Computed properties of Mn4Fe3CoAl4 (I4mm)

This crystal was modelled from MnFeAl (P4/nmm) by replacing 25% of the Fe by Co in an ordered pattern.

PBEsol: plane-wave DFT (our DFT code), gave the structure
MACE-MPA-0: machine-learned potential, relaxed for itself
N12: plane-wave DFT (VASP), relaxed for itself

Computing times, on virtual CPUs of a shared AMD EPYC server
Method | k-points | One run
PBEsol (our DFT code) | 8×8×8 | 2.9 min on 1 CPU
N12 (VASP) | 8×8×8 | not given
r2SCAN (our DFT code) | 8×8×8 | 2.5 min on 1 CPU
MACE-MPA-0 | n/a | under 1 s on 1 CPU
PBEsol+DMFT (w2dynamics) | 10×10×10 | not given
One run is the wall time to compute the 12-atom cell from scratch, at fixed geometry with those k-points, plus any analysis of its bands, orbitals and charges, which differs between methods. DMFT's k-points and times are for primitive cells, which can have fewer atoms, and one run covers its bands and all the iterations of its loop.

The formation energy's elemental references include antiferromagnetic fcc Mn. N12 is a nonseparable gradient functional of the Minnesota family, fitted to molecules and solids. Bulk Mn4Fe3CoAl4 was computed with parallel spins. At its relaxed geometry under PBEsol, the lower of two antiparallel starts ends within 15 meV per magnetic atom, so the true order is left open.

Tetragonal, I4mm (No. 107), with a = 3.944 Å, c = 17.545 Å
Al 2a (0, 0, 0.1242), 2a (0, 0, 0.6238), 4b (0, 1/2, 0.3767)
Mn 2a (0, 0, 0.7855), 2a (0, 0, 0.2857), 4b (0, 1/2, 0.2151)
Co 2a (0, 0, 0.9605)
Fe 2a (0, 0, 0.4621), 4b (0, 1/2, 0.0373)

Formation energy (eV/atom): PBEsol gives −0.267, MACE-MPA-0 gives −0.255, N12 gives −0.360
Spin moment per atom (μB): PBEsol gives 0.59, N12 gives 0.59
Volume per atom (Å³): PBEsol gives 11.37, MACE-MPA-0 gives 11.91, N12 gives 11.29
Bulk modulus (GPa): PBEsol gives 192, MACE-MPA-0 gives 132

It has no band gap in PBEsol, and the states at the Fermi level are mainly Mn d and Fe d. The hybrid HSE06 in our DFT code has no result, as its electronic state failed the program's own checks. Dynamical mean-field theory (PBEsol+DMFT in w2dynamics; U = 7.3 eV and J = 0.88 eV on Co d; U = 6.6 eV and J = 0.82 eV on Fe d; U = 6 eV and J = 0.76 eV on Mn d) describes the paramagnet at 600 K. Such results depend on U and J. The paramagnet is a metal whose quasiparticles are damped, so its mass enhancement is rough. It has a mass enhancement of 2.3 and unscreened d moments of up to 1.3 μB.

At 0 K, PBEsol finds no imaginary vibration at the zone centre. Its PBEsol energy of mixing from MnFeAl and MnCoAl in the P4/nmm structure is −10 meV/atom.